Ba2AlSi3 (Imm2)

This crystal was built from Ca2AlSi3 (Imm2) by replacing Ca by Ba.

Method
The geometry is from r2SCAN (our DFT code, 500 eV cutoff) under symmetry constraints. Values from PBEsol (our DFT code) follow a separate relaxation.

Computing times, on virtual CPUs of a shared AMD EPYC server
Method | k-points | One run
r2SCAN (our DFT code) | 9×9×9 | 2.1 min on 1 CPU
PBEsol (our DFT code) | 9×9×9 | 69 s on 1 CPU
MS2 (GPAW) | 9×9×9 | not given
HSE06 (our DFT code) | 7×7×7 | 68 s on 4 CPUs
HISS (our DFT code) | 7×7×7 | 67 s on 4 CPUs
One run is the wall time to compute the 6-atom cell from scratch, at fixed geometry with those k-points, plus any analysis of its bands, orbitals and charges, which differs between methods.

The plasma energy is the unscreened one, from the bands' slopes on the Fermi surface, which was sampled on a fine grid of its own, and not on the k-mesh. It is not the plasmon's energy, which is shifted by transitions between bands. Among metals that have been measured, Drude fits to optical data mostly come within 10% of such values for simple and noble metals. They are up to about 40% lower for transition metals and their compounds, and lower still for strongly correlated ones. The mean over directions is a root mean square. The product ρλ of resistivity and mean free path follows from the Fermi surface alone, which was sampled on a fine grid of its own, and not on the k-mesh. It assumes one mean free path λ for all electrons, and gives neither ρ nor λ by itself. The smaller it is, the less resistivity a thin film's or wire's surfaces add. As a guide to real films it is rough: among metals that have been measured, fits to resistivity against thickness match it for some, and are larger for most, at times tenfold. The mean over directions is a harmonic one.

Structure
data_Ba2AlSi3
_symmetry_space_group_name_H-M 'Imm2'
_symmetry_Int_Tables_number 44
_cell_length_a 4.597
_cell_length_b 4.703
_cell_length_c 14.702
_cell_angle_alpha 90
_cell_angle_beta 90
_cell_angle_gamma 90
loop_
_atom_site_label
_atom_site_fract_x
_atom_site_fract_y
_atom_site_fract_z
Al1 0 0 0.4113
Si1 0 0 0.5808
Si2 0 0.5 0.3245
Si3 0 0.5 0.1634
Ba1 0 0 0.9988
Ba2 0.5 0 0.2395

Stability
At 0 K, PBEsol in the program VASP finds no imaginary vibration at the zone centre.

Properties
Formation energy (eV/atom): r2SCAN gives −0.367, PBEsol gives −0.374
Volume per atom (Å³): r2SCAN gives 26.49, PBEsol gives 25.13
Drude plasma energy (mean over directions), in eV: r2SCAN gives 3.21, PBEsol gives 3.08
Resistivity times mean free path, ρλ (mean over directions), in 10⁻¹⁶ Ω m²: r2SCAN gives 22.6, PBEsol gives 25.3

It has no band gap in r2SCAN. It has none in HSE06 or HISS either.